Relaxed structures: Fe2Co2Al

In Fe2Co2Al, every Al atom was replaced by Si, Ga, In or Sn. Each began in the structure of Fe2Co2Al, and the atoms and the lattice relaxed within its symmetry.

Fe2Co2Al (R-3m), spin-polarized, relaxed in PBEsol (VASP):
{"group": "R-3m", "cell": {"a": 3.953, "c": 12.342}, "sites": [["Al", "3a", 0, 0, 0], ["Co", "6c", 0, 0, 0.4019], ["Fe", "6c", 0, 0, 0.2035]]}

Fe2Co2Al (R-3m), spin-polarized, relaxed in LDA (our DFT code):
{"group": "R-3m", "cell": {"a": 3.907, "c": 12.191}, "sites": [["Al", "3a", 0, 0, 0], ["Co", "6c", 0, 0, 0.4015], ["Fe", "6c", 0, 0, 0.2027]]}

Fe2Co2Si (R-3m), spin-polarized, relaxed in LDA (our DFT code):
{"group": "R-3m", "cell": {"a": 3.846, "c": 12.031}, "sites": [["Co", "6c", 0, 0, 0.3957], ["Fe", "6c", 0, 0, 0.1963], ["Si", "3a", 0, 0, 0]]}

Fe2Co2Si (R-3m), spin-polarized, relaxed in r2SCAN (our DFT code):
{"group": "R-3m", "cell": {"a": 3.937, "c": 12.341}, "sites": [["Co", "6c", 0, 0, 0.3983], ["Fe", "6c", 0, 0, 0.2025], ["Si", "3a", 0, 0, 0]]}

Fe2Co2Ga (R-3m), spin-polarized, relaxed in LDA (our DFT code):
{"group": "R-3m", "cell": {"a": 3.911, "c": 12.202}, "sites": [["Co", "6c", 0, 0, 0.4016], ["Fe", "6c", 0, 0, 0.2022], ["Ga", "3a", 0, 0, 0]]}

Fe2Co2Ga (R-3m), spin-polarized, relaxed in r2SCAN (our DFT code):
{"group": "R-3m", "cell": {"a": 4.021, "c": 12.529}, "sites": [["Co", "6c", 0, 0, 0.4034], ["Fe", "6c", 0, 0, 0.2073], ["Ga", "3a", 0, 0, 0]]}

Fe2Co2In (R-3m), spin-polarized, relaxed in LDA (our DFT code):
{"group": "R-3m", "cell": {"a": 4.036, "c": 12.764}, "sites": [["Co", "6c", 0, 0, 0.4084], ["Fe", "6c", 0, 0, 0.2042], ["In", "3a", 0, 0, 0]]}

Fe2Co2In (R-3m), spin-polarized, relaxed in r2SCAN (our DFT code):
{"group": "R-3m", "cell": {"a": 4.174, "c": 13.017}, "sites": [["Co", "6c", 0, 0, 0.4091], ["Fe", "6c", 0, 0, 0.2094], ["In", "3a", 0, 0, 0]]}

Fe2Co2Sn (R-3m), spin-polarized, relaxed in LDA (our DFT code):
{"group": "R-3m", "cell": {"a": 4.041, "c": 12.755}, "sites": [["Co", "6c", 0, 0, 0.4058], ["Fe", "6c", 0, 0, 0.202], ["Sn", "3a", 0, 0, 0]]}

Fe2Co2Sn (R-3m), spin-polarized, relaxed in r2SCAN (our DFT code):
{"group": "R-3m", "cell": {"a": 4.165, "c": 13.063}, "sites": [["Co", "6c", 0, 0, 0.4069], ["Fe", "6c", 0, 0, 0.207], ["Sn", "3a", 0, 0, 0]]}

Fe2Co2Si (R-3m), held on the lattice of Fe2Co2Al, spin-polarized, relaxed in PBEsol (VASP):
{"group": "R-3m", "cell": {"a": 3.953, "c": 12.342}, "sites": [["Co", "6c", 0, 0, 0.3966], ["Fe", "6c", 0, 0, 0.1987], ["Si", "3a", 0, 0, 0]]}

Fe2Co2Si (R-3m), held on the lattice of Fe2Co2Al, spin-polarized, relaxed in LDA (our DFT code):
{"group": "R-3m", "cell": {"a": 3.907, "c": 12.191}, "sites": [["Co", "6c", 0, 0, 0.3959], ["Fe", "6c", 0, 0, 0.197], ["Si", "3a", 0, 0, 0]]}

Fe2Co2Si (R-3m), held on the lattice of Fe2Co2Al, spin-polarized, relaxed in r2SCAN (our DFT code):
{"group": "R-3m", "cell": {"a": 4.009, "c": 12.525}, "sites": [["Co", "6c", 0, 0, 0.3988], ["Fe", "6c", 0, 0, 0.2036], ["Si", "3a", 0, 0, 0]]}
